Relaxed structures: Zn3BPO7

In Zn3BPO7, a fraction x of the Zn atoms was replaced by Cd. Every composition used one cell of 24 atoms with 6 of these sites, and the atoms and the lattice relaxed.

Zn3BPO7 (Cm), relaxed in r2SCAN (VASP):
{"group": "Cm", "cell": {"a": 9.745, "b": 12.738, "c": 4.896, "beta": 119.88}, "sites": [["B", "4b", 0.1413, 0.2135, 0.6402], ["O", "2a", 0.1714, 0, 0.2634], ["O", "2a", 0.3546, 0.5, 0.0537], ["O", "2a", 0.4329, 0, 0.7643], ["O", "2a", 0.4523, 0.5, 0.6412], ["O", "4b", 0.0131, 0.2063, 0.3383], ["O", "4b", 0.115, 0.2204, 0.8931], ["O", "4b", 0.2096, 0.3998, 0.2729], ["O", "4b", 0.293, 0.2181, 0.6874], ["O", "4b", 0.4015, 0.0994, 0.2996], ["P", "2a", 0.3059, 0.5, 0.3083], ["P", "2a", 0.3513, 0, 0.4013], ["Zn", "4b", 0.0012, 0.1091, 0.0017], ["Zn", "4b", 0.3106, 0.251, 0.3098], ["Zn", "4b", 0.4813, 0.137, 0.0058]]}

Zn3BPO7 (Cm), relaxed in PBEsol (VASP):
{"group": "Cm", "cell": {"a": 9.74, "b": 12.747, "c": 4.903, "beta": 119.79}, "sites": [["B", "4b", 0.1411, 0.2131, 0.6406], ["O", "2a", 0.1708, 0, 0.264], ["O", "2a", 0.3551, 0.5, 0.0533], ["O", "2a", 0.4349, 0, 0.7644], ["O", "2a", 0.4528, 0.5, 0.6442], ["O", "4b", 0.0123, 0.2059, 0.3392], ["O", "4b", 0.1151, 0.2205, 0.8948], ["O", "4b", 0.2087, 0.399, 0.2732], ["O", "4b", 0.293, 0.2175, 0.6864], ["O", "4b", 0.4018, 0.1002, 0.2968], ["P", "2a", 0.3058, 0.5, 0.3092], ["P", "2a", 0.3517, 0, 0.3995], ["Zn", "4b", 0.002, 0.109, 0.004], ["Zn", "4b", 0.3101, 0.2507, 0.31], ["Zn", "4b", 0.4811, 0.137, 0.0027]]}

Zn5CdB2P2O14 (P1), relaxed in PBEsol (VASP):
24
Lattice="4.9259 -6.5279 0.052 4.7864 6.4223 -0.0955 -2.438 -0.0226 4.3155" pbc="T T T"
Zn 5.021 -1.816 0.005
Cd 5.055 -4.988 0.22
O 3.434 -3.419 0.432
O 3.409 3.604 0.369
O 4.867 -0.104 1.045
O 6.096 -2.983 1.312
O 6.014 2.723 1.265
B 2.603 -3.645 1.523
B 2.555 3.651 1.459
O -0.458 -0.107 1.589
P 4.853 -0.101 2.609
O 3.057 3.723 2.74
O 3.18 -3.797 2.767
Zn 4.948 3.172 2.861
Zn 5.056 -3.285 2.979
O 1.151 -1.345 3.033
P 0.226 -0.104 2.98
O 4.112 -1.359 3.094
O 6.302 -0.14 3.122
O 1.024 1.237 3.123
O 4.137 1.194 3.057
O -0.808 -0.178 4.132
Zn 2.347 4.987 4.189
Zn 2.606 1.578 4.271

Zn3Cd3B2P2O14 (P1), relaxed in PBEsol (VASP):
24
Lattice="5.104 -6.6459 0.1076 4.9943 6.5621 -0.0155 -2.4749 -0.0201 4.3136" pbc="T T T"
Cd 5.198 -5.113 0.29
O 3.569 3.664 0.424
O 3.577 -3.563 0.516
O 5.302 -0.016 1.098
O 6.471 -3.169 1.487
O 6.388 2.926 1.49
B 2.755 -3.673 1.639
O -0.573 -0.154 1.576
B 2.732 3.649 1.551
P 5.211 -0.053 2.649
O 3.268 3.748 2.832
O 3.366 -3.795 2.888
O 4.473 -1.358 3.029
P 0.103 -0.115 2.973
Zn 5.216 3.259 3.027
Zn 5.28 -3.34 3.067
O 1.034 -1.341 3.08
O 0.87 1.238 3.097
O 4.479 1.233 3.085
O 6.633 -0.11 3.247
O -0.935 -0.19 4.129
Zn 2.44 5.123 4.246
Cd 2.747 -1.915 4.334
Cd 2.676 1.829 4.268

ZnCd5B2P2O14 (P1), relaxed in PBEsol (VASP):
24
Lattice="5.1287 -6.6933 -0.0018 5.2461 6.783 0.1199 -2.5324 0.0183 4.3984" pbc="T T T"
Cd 5.313 5.261 0.229
O 3.799 -3.76 0.592
O 3.819 3.657 0.661
O 5.541 0.029 1.186
O 6.644 -3.033 1.326
O 6.735 3.253 1.341
B 2.81 -3.737 1.584
O -0.379 0.137 1.595
B 2.844 3.743 1.657
P 5.308 0.075 2.727
O 3.163 -3.836 2.927
P 0.164 0.103 3.049
O 4.494 1.351 3.04
O 3.262 3.855 2.978
Cd 5.345 -3.337 3.088
O 4.537 -1.208 3.113
Cd 5.431 3.429 3.142
O 0.94 -1.228 3.277
O 1.109 1.303 3.257
O 6.671 0.152 3.455
O -1.006 0.184 4.069
Zn 2.511 -5.228 4.331
Cd 2.776 -1.823 4.396
Cd 2.844 1.941 4.465

Cd3BPO7 (Cm), relaxed in PBEsol (VASP):
{"group": "Cm", "cell": {"a": 10.355, "b": 13.581, "c": 5.176, "beta": 119.88}, "sites": [["B", "4b", 0.1476, 0.2326, 0.65], ["Cd", "4b", 0.3159, 0.2515, 0.3184], ["Cd", "4b", 0.4848, 0.1363, 0.0069], ["Cd", "4b", 0.4868, 0.3835, 0.9758], ["O", "2a", 0.1644, 0, 0.2521], ["O", "2a", 0.3551, 0.5, 0.0624], ["O", "2a", 0.4125, 0, 0.7351], ["O", "2a", 0.4535, 0.5, 0.6263], ["O", "4b", 0.0373, 0.2239, 0.3539], ["O", "4b", 0.1086, 0.2348, 0.871], ["O", "4b", 0.2215, 0.4061, 0.2816], ["O", "4b", 0.2964, 0.2424, 0.7275], ["O", "4b", 0.3853, 0.094, 0.2929], ["P", "2a", 0.3131, 0.5, 0.3113], ["P", "2a", 0.3347, 0, 0.3869]]}
